Relaxed structures: FeSeS

Films of FeSeS with (010) faces were cut to different thicknesses. Each has the bulk's composition, and bare surfaces. Indices refer to the conventional cell of the ordered crystal (P21/c). The in-plane lattice was held at the bulk's, and all atoms relaxed.

FeSeS (P21/c), relaxed in r2SCAN+rVV10:
{"group": "P2_1/c", "cell": {"a": 5.764, "b": 5.564, "c": 5.757, "beta": 105.96}, "sites": [["Fe", "4e", 0.238, 0.0095, 0.2446], ["S", "4e", 0.1417, 0.1271, 0.856], ["Se", "4e", 0.3506, 0.6273, 0.1479]]}

The (010) surface of FeSeS (P21/c), 5.5 Å film, relaxed in HSE06:
12
Lattice="5.778 0.0268 0 -1.5461 5.563 0 0 0 17.1915" pbc="T T F"
Se 0.968 3.664 6.441
S 4.728 0.82 6.523
Fe 1.011 1.355 7.248
Fe 3.182 4.263 7.307
Se 3.244 1.933 7.803
S -0.438 4.735 7.853
S 2.451 4.749 9.339
Se 0.355 1.919 9.388
Fe 3.9 1.368 9.944
Fe 0.293 4.25 9.884
S 1.839 0.807 10.669
Se 3.857 3.677 10.75

The (010) surface of FeSeS (P21/c), 5.5 Å film, relaxed in PBEsol:
12
Lattice="5.705 -0.002 0 -1.554 5.5009 0 0 0 17.1915" pbc="T T F"
Se 1.057 3.522 6.408
S 4.749 0.715 6.51
Fe 0.964 1.331 7.297
Fe 3.109 4.224 7.366
Se 3.105 1.958 7.859
S -0.53 4.747 7.94
Se 0.252 1.959 9.333
S 2.322 4.746 9.251
Fe 0.256 4.225 9.825
Fe 3.817 1.33 9.895
S 1.897 0.716 10.682
Se 3.909 3.521 10.784

The (010) surface of FeSeS (P21/c), 5.5 Å film, relaxed in r2SCAN:
12
Lattice="5.774 -0.0091 0 -1.5796 5.5676 0 0 0 17.1915" pbc="T T F"
Se 1.007 3.603 6.426
S 4.786 0.736 6.524
Fe 0.985 1.352 7.289
Fe 3.141 4.258 7.353
Se 3.176 1.952 7.829
S -0.512 4.775 7.899
S 2.375 4.77 9.292
Se 0.289 1.956 9.362
Fe 0.254 4.263 9.838
Fe 3.872 1.347 9.902
S 1.899 0.74 10.668
Se 3.894 3.598 10.765

The (010) surface of FeSeS (P21/c), 5.5 Å film, relaxed in r2SCAN+rVV10:
12
Lattice="5.7571 -0.0093 0 -1.5751 5.545 0 0 0 17.1915" pbc="T T F"
Se 1.001 3.592 6.424
S 4.772 0.733 6.515
Fe 0.984 1.345 7.289
Fe 3.134 4.238 7.352
Se 3.164 1.945 7.836
S -0.509 4.754 7.904
S 2.369 4.749 9.288
Se 0.286 1.95 9.355
Fe 0.255 4.243 9.839
Fe 3.863 1.34 9.902
S 1.894 0.738 10.676
Se 3.879 3.587 10.767

The (010) surface of FeSeS (P21/c), 8.3 Å film, relaxed in HSE06:
18
Lattice="5.778 0.0268 0 -1.5461 5.563 0 0 0 19.9476" pbc="T T F"
Se 0.962 3.67 6.411
S 4.717 0.826 6.499
Fe 1.006 1.359 7.205
Fe 3.171 4.269 7.278
Se 3.237 1.931 7.797
S -0.441 4.742 7.834
Se 0.34 1.937 9.311
S 2.426 4.763 9.3
Fe 0.304 4.239 9.935
Fe 3.928 1.351 10.013
S 1.806 0.827 10.647
Se 3.892 3.653 10.637
S 4.673 0.848 12.114
Se 0.995 3.659 12.151
Fe 1.061 1.321 12.669
Fe 3.226 4.231 12.743
S -0.485 4.764 13.449
Se 3.27 1.92 13.537

The (010) surface of FeSeS (P21/c), 8.3 Å film, relaxed in PBEsol:
18
Lattice="5.705 -0.002 0 -1.554 5.5009 0 0 0 19.9476" pbc="T T F"
Se 1.066 3.514 6.407
S 4.741 0.715 6.501
Fe 0.957 1.327 7.26
Fe 3.102 4.23 7.364
Se 3.122 1.941 7.862
S -0.52 4.73 7.93
S 2.319 4.742 9.245
Se 0.269 1.951 9.262
Fe 0.28 4.205 9.923
Fe 3.871 1.294 10.025
S 1.832 0.757 10.702
Se 3.882 3.548 10.686
S 4.671 0.769 12.018
Se 1.029 3.558 12.086
Fe 1.05 1.269 12.584
Fe 3.194 4.172 12.687
S -0.59 4.784 13.446
Se 3.085 1.985 13.541

The (010) surface of FeSeS (P21/c), 8.3 Å film, relaxed in r2SCAN:
18
Lattice="5.774 -0.0091 0 -1.5796 5.5676 0 0 0 19.9476" pbc="T T F"
Se 0.984 3.62 6.411
S 4.765 0.749 6.517
Fe 0.967 1.368 7.236
Fe 3.113 4.272 7.323
Se 3.171 1.951 7.822
S -0.522 4.781 7.878
Se 0.289 1.964 9.278
S 2.354 4.779 9.262
Fe 0.277 4.244 9.93
Fe 3.917 1.315 10.018
S 1.84 0.779 10.686
Se 3.906 3.595 10.67
S 4.716 0.777 12.07
Se 1.023 3.608 12.126
Fe 1.081 1.286 12.624
Fe 3.227 4.19 12.711
S -0.571 4.809 13.43
Se 3.21 1.938 13.536

The (010) surface of FeSeS (P21/c), 8.3 Å film, relaxed in r2SCAN+rVV10:
18
Lattice="5.7571 -0.0093 0 -1.5751 5.545 0 0 0 19.9476" pbc="T T F"
Se 0.979 3.608 6.412
S 4.75 0.748 6.515
Fe 0.967 1.361 7.24
Fe 3.106 4.252 7.327
Se 3.161 1.943 7.831
S -0.521 4.761 7.886
Se 0.288 1.956 9.277
S 2.347 4.758 9.261
Fe 0.276 4.226 9.93
Fe 3.906 1.31 10.018
S 1.835 0.777 10.686
Se 3.894 3.58 10.671
S 4.703 0.774 12.061
Se 1.021 3.592 12.117
Fe 1.076 1.283 12.621
Fe 3.215 4.175 12.708
S -0.568 4.788 13.433
Se 3.203 1.928 13.535

The (010) surface of FeSeS (P21/c), 11.0 Å film, relaxed in HSE06:
24
Lattice="5.778 0.0268 0 -1.5461 5.563 0 0 0 22.7038" pbc="T T F"
Se 0.967 3.667 6.388
S 4.72 0.824 6.477
Fe 1.01 1.357 7.183
Fe 3.174 4.267 7.258
Se 3.24 1.929 7.777
S -0.439 4.74 7.809
Se 0.343 1.933 9.287
S 2.431 4.76 9.279
Fe 0.308 4.235 9.904
Fe 3.937 1.346 9.989
S 1.806 0.823 10.63
Se 3.895 3.657 10.627
S 4.695 0.836 12.074
Se 1.005 3.644 12.077
Fe 1.048 1.332 12.714
Fe 3.197 4.248 12.8
Se 3.232 1.946 13.417
S -0.458 4.747 13.425
Se 0.351 1.916 14.927
S 2.45 4.754 14.894
Fe 0.285 4.253 15.446
Fe 3.899 1.37 15.521
S 1.83 0.811 16.226
Se 3.856 3.681 16.315

The (010) surface of FeSeS (P21/c), 11.0 Å film, relaxed in PBEsol:
24
Lattice="5.705 -0.002 0 -1.554 5.5009 0 0 0 22.7038" pbc="T T F"
Se 1.048 3.526 6.411
S 4.746 0.718 6.522
Fe 0.963 1.342 7.264
Fe 3.087 4.228 7.361
Se 3.123 1.948 7.866
S -0.534 4.739 7.92
S 2.32 4.741 9.242
Se 0.275 1.949 9.265
Fe 0.283 4.197 9.912
Fe 3.883 1.294 10.023
S 1.838 0.76 10.697
Se 3.875 3.552 10.692
S 4.691 0.759 12.007
Se 1.022 3.553 12.012
Fe 1.03 1.295 12.68
Fe 3.135 4.196 12.792
Se 3.128 1.948 13.439
S -0.533 4.741 13.462
Se 0.271 1.949 14.837
S 2.319 4.738 14.784
Fe 0.234 4.229 15.343
Fe 3.816 1.341 15.44
S 1.893 0.719 16.182
Se 3.9 3.525 16.293

The (010) surface of FeSeS (P21/c), 11.0 Å film, relaxed in r2SCAN:
24
Lattice="5.774 -0.0091 0 -1.5796 5.5676 0 0 0 22.7038" pbc="T T F"
Se 0.991 3.615 6.394
S 4.771 0.746 6.5
Fe 0.977 1.364 7.221
Fe 3.119 4.266 7.308
Se 3.181 1.947 7.808
S -0.516 4.776 7.855
S 2.368 4.771 9.245
Se 0.301 1.953 9.262
Fe 0.288 4.232 9.901
Fe 3.935 1.306 9.999
S 1.844 0.776 10.669
Se 3.906 3.598 10.666
S 4.731 0.771 12.035
Se 1.019 3.603 12.038
Fe 1.048 1.311 12.705
Fe 3.175 4.228 12.802
Se 3.188 1.948 13.442
S -0.519 4.775 13.459
S 2.371 4.772 14.849
Se 0.294 1.952 14.896
Fe 0.232 4.271 15.396
Fe 3.864 1.359 15.483
S 1.884 0.751 16.203
Se 3.878 3.61 16.31

The (010) surface of FeSeS (P21/c), 11.0 Å film, relaxed in r2SCAN+rVV10:
24
Lattice="5.7571 -0.0093 0 -1.5751 5.545 0 0 0 22.7038" pbc="T T F"
Se 0.987 3.603 6.397
S 4.756 0.745 6.501
Fe 0.976 1.356 7.229
Fe 3.113 4.247 7.315
Se 3.17 1.94 7.82
S -0.515 4.756 7.869
S 2.361 4.75 9.247
Se 0.299 1.945 9.264
Fe 0.287 4.215 9.905
Fe 3.923 1.301 10.002
S 1.839 0.774 10.673
Se 3.895 3.583 10.669
S 4.718 0.769 12.031
Se 1.017 3.588 12.035
Fe 1.045 1.306 12.702
Fe 3.166 4.21 12.799
Se 3.178 1.941 13.44
S -0.518 4.755 13.456
S 2.363 4.751 14.835
Se 0.292 1.944 14.884
Fe 0.234 4.252 15.389
Fe 3.855 1.351 15.475
S 1.878 0.75 16.203
Se 3.865 3.598 16.307

The (010) surface of FeSeS (P21/c), 13.8 Å film, relaxed in HSE06:
30
Lattice="5.778 0.0268 0 -1.5461 5.563 0 0 0 25.46" pbc="T T F"
Se 0.963 3.669 6.366
S 4.716 0.826 6.456
Fe 1.006 1.359 7.161
Fe 3.171 4.269 7.237
Se 3.237 1.931 7.756
S -0.443 4.743 7.788
Se 0.34 1.935 9.265
S 2.428 4.762 9.258
Fe 0.305 4.237 9.883
Fe 3.933 1.348 9.969
S 1.803 0.824 10.607
Se 3.891 3.659 10.607
S 4.69 0.838 12.052
Se 1.002 3.648 12.053
Fe 1.044 1.336 12.684
Fe 3.188 4.254 12.776
Se 3.23 1.942 13.407
S -0.458 4.752 13.408
Se 0.341 1.931 14.853
S 2.429 4.765 14.853
Fe 0.298 4.242 15.491
Fe 3.927 1.353 15.577
S 1.804 0.828 16.202
Se 3.892 3.655 16.195
S 4.674 0.847 17.672
Se 0.995 3.659 17.704
Fe 1.061 1.321 18.223
Fe 3.226 4.231 18.299
S -0.484 4.763 19.004
Se 3.269 1.92 19.094

The (010) surface of FeSeS (P21/c), 13.8 Å film, relaxed in PBEsol:
30
Lattice="5.705 -0.002 0 -1.554 5.5009 0 0 0 25.46" pbc="T T F"
Se 1.042 3.529 6.413
S 4.746 0.716 6.523
Fe 0.961 1.343 7.263
Fe 3.083 4.228 7.36
Se 3.122 1.947 7.864
S -0.534 4.738 7.919
S 2.317 4.739 9.243
Se 0.274 1.95 9.264
Fe 0.281 4.197 9.913
Fe 3.883 1.293 10.024
S 1.84 0.76 10.693
Se 3.871 3.55 10.692
S 4.685 0.759 12.008
Se 1.017 3.559 12.014
Fe 1.025 1.303 12.669
Fe 3.126 4.196 12.791
Se 3.134 1.94 13.446
S -0.534 4.74 13.452
Se 0.28 1.949 14.768
S 2.311 4.739 14.767
Fe 0.268 4.206 15.436
Fe 3.87 1.302 15.547
S 1.834 0.76 16.217
Se 3.877 3.549 16.196
S 4.685 0.761 17.541
Se 1.029 3.552 17.596
Fe 1.068 1.271 18.1
Fe 3.19 4.156 18.197
S -0.595 4.783 18.937
Se 3.109 1.97 19.047

The (010) surface of FeSeS (P21/c), 13.8 Å film, relaxed in r2SCAN:
30
Lattice="5.774 -0.0091 0 -1.5796 5.5676 0 0 0 25.46" pbc="T T F"
Se 0.983 3.621 6.374
S 4.759 0.754 6.482
Fe 0.965 1.37 7.203
Fe 3.11 4.275 7.29
Se 3.17 1.954 7.79
S -0.526 4.782 7.839
Se 0.29 1.96 9.243
S 2.358 4.778 9.228
Fe 0.278 4.239 9.885
Fe 3.924 1.313 9.982
S 1.835 0.783 10.649
Se 3.896 3.604 10.65
S 4.716 0.78 12.019
Se 1.008 3.614 12.023
Fe 1.036 1.322 12.677
Fe 3.159 4.236 12.783
Se 3.186 1.944 13.437
S -0.522 4.779 13.441
Se 0.299 1.954 14.81
S 2.359 4.775 14.811
Fe 0.27 4.246 15.477
Fe 3.916 1.319 15.574
S 1.836 0.781 16.232
Se 3.905 3.598 16.217
S 4.72 0.776 17.621
Se 1.025 3.604 17.67
Fe 1.084 1.284 18.17
Fe 3.23 4.189 18.257
S -0.565 4.805 18.978
Se 3.212 1.938 19.086

The (010) surface of FeSeS (P21/c), 13.8 Å film, relaxed in r2SCAN+rVV10:
30
Lattice="5.7571 -0.0093 0 -1.5751 5.545 0 0 0 25.46" pbc="T T F"
Se 0.977 3.61 6.384
S 4.745 0.752 6.488
Fe 0.965 1.363 7.214
Fe 3.103 4.254 7.302
Se 3.16 1.946 7.807
S -0.526 4.763 7.856
S 2.351 4.757 9.235
Se 0.289 1.952 9.25
Fe 0.277 4.221 9.893
Fe 3.914 1.307 9.99
S 1.831 0.781 10.657
Se 3.885 3.588 10.658
S 4.703 0.776 12.019
Se 1.006 3.599 12.023
Fe 1.033 1.317 12.677
Fe 3.149 4.218 12.783
Se 3.176 1.937 13.437
S -0.521 4.759 13.441
Se 0.297 1.947 14.802
S 2.351 4.755 14.803
Fe 0.268 4.229 15.47
Fe 3.905 1.314 15.567
S 1.831 0.779 16.225
Se 3.893 3.583 16.209
S 4.707 0.773 17.604
Se 1.022 3.589 17.653
Fe 1.079 1.281 18.158
Fe 3.217 4.173 18.245
S -0.563 4.784 18.972
Se 3.205 1.926 19.076
